Relaxed structures: Fe2S3

A uniaxial stress strained Fe2S3 along [0001]. Positive strain is tensile. The atoms and the rest of the lattice relaxed, so that the only stress is the imposed one.

Fe2S3 (R-3c), relaxed in r2SCAN (GPAW):
{"group": "R-3c", "cell": {"a": 5.827, "c": 14.065}, "sites": [["Fe", "12c", 0, 0, 0.1594], ["S", "18e", 0, 0.3183, 0.25]]}

Fe2S3 (R-3c), -3% uniaxial strain along [0001], relaxed in PBEsol (VASP):
{"group": "R-3c", "cell": {"a": 5.807, "c": 13.302}, "sites": [["Fe", "12c", 0, 0, 0.156], ["S", "18e", 0, 0.3177, 0.25]]}

Fe2S3 (R-3c), -3% uniaxial strain along [0001], relaxed in r2SCAN (GPAW):
{"group": "R-3c", "cell": {"a": 5.867, "c": 13.642}, "sites": [["Fe", "12c", 0, 0, 0.1579], ["S", "18e", 0, 0.3173, 0.25]]}

Fe2S3 (R-3c), -3% uniaxial strain along [0001], relaxed in PBE (SIESTA):
{"group": "R-3c", "cell": {"a": 5.873, "c": 13.667}, "sites": [["Fe", "12c", 0, 0, 0.1569], ["S", "18e", 0, 0.318, 0.25]]}

Fe2S3 (R-3c), -1.5% uniaxial strain along [0001], relaxed in PBEsol (VASP):
{"group": "R-3c", "cell": {"a": 5.785, "c": 13.508}, "sites": [["Fe", "12c", 0, 0, 0.1568], ["S", "18e", 0, 0.3185, 0.25]]}

Fe2S3 (R-3c), -1.5% uniaxial strain along [0001], relaxed in r2SCAN (GPAW):
{"group": "R-3c", "cell": {"a": 5.846, "c": 13.853}, "sites": [["Fe", "12c", 0, 0, 0.1586], ["S", "18e", 0, 0.3179, 0.25]]}

Fe2S3 (R-3c), -1.5% uniaxial strain along [0001], relaxed in PBE (SIESTA):
{"group": "R-3c", "cell": {"a": 5.848, "c": 13.879}, "sites": [["Fe", "12c", 0, 0, 0.1578], ["S", "18e", 0, 0.3189, 0.25]]}

Fe2S3 (R-3c), +1.5% uniaxial strain along [0001], relaxed in PBEsol (VASP):
{"group": "R-3c", "cell": {"a": 5.741, "c": 13.919}, "sites": [["Fe", "12c", 0, 0, 0.1583], ["S", "18e", 0, 0.3197, 0.25]]}

Fe2S3 (R-3c), +1.5% uniaxial strain along [0001], relaxed in r2SCAN (GPAW):
{"group": "R-3c", "cell": {"a": 5.808, "c": 14.275}, "sites": [["Fe", "12c", 0, 0, 0.1601], ["S", "18e", 0, 0.3188, 0.25]]}

Fe2S3 (R-3c), +1.5% uniaxial strain along [0001], relaxed in PBE (SIESTA):
{"group": "R-3c", "cell": {"a": 5.804, "c": 14.301}, "sites": [["Fe", "12c", 0, 0, 0.1593], ["S", "18e", 0, 0.3202, 0.25]]}

Fe2S3 (R-3c), +3% uniaxial strain along [0001], relaxed in PBEsol (VASP):
{"group": "R-3c", "cell": {"a": 5.721, "c": 14.125}, "sites": [["Fe", "12c", 0, 0, 0.159], ["S", "18e", 0, 0.3203, 0.75]]}

Fe2S3 (R-3c), +3% uniaxial strain along [0001], relaxed in r2SCAN (GPAW):
{"group": "R-3c", "cell": {"a": 5.789, "c": 14.486}, "sites": [["Fe", "12c", 0, 0, 0.1608], ["S", "18e", 0, 0.3191, 0.25]]}

Fe2S3 (R-3c), +3% uniaxial strain along [0001], relaxed in PBE (SIESTA):
{"group": "R-3c", "cell": {"a": 5.78, "c": 14.513}, "sites": [["Fe", "12c", 0, 0, 0.1596], ["S", "18e", 0, 0.3207, 0.75]]}

Fe2S3 (R-3c), +3% uniaxial strain along [0001], other dimensions held, relaxed in PBEsol (VASP):
{"group": "R-3c", "cell": {"a": 5.763, "c": 14.125}, "sites": [["Fe", "12c", 0, 0, 0.159], ["S", "18e", 0, 0.3192, 0.75]]}

Fe2S3 (R-3c), +3% uniaxial strain along [0001], other dimensions held, relaxed in r2SCAN (GPAW):
{"group": "R-3c", "cell": {"a": 5.827, "c": 14.486}, "sites": [["Fe", "12c", 0, 0, 0.1609], ["S", "18e", 0, 0.3181, 0.75]]}

Fe2S3 (R-3c), +3% uniaxial strain along [0001], other dimensions held, relaxed in PBE (SIESTA):
{"group": "R-3c", "cell": {"a": 5.827, "c": 14.513}, "sites": [["Fe", "12c", 0, 0, 0.1599], ["S", "18e", 0, 0.3194, 0.75]]}
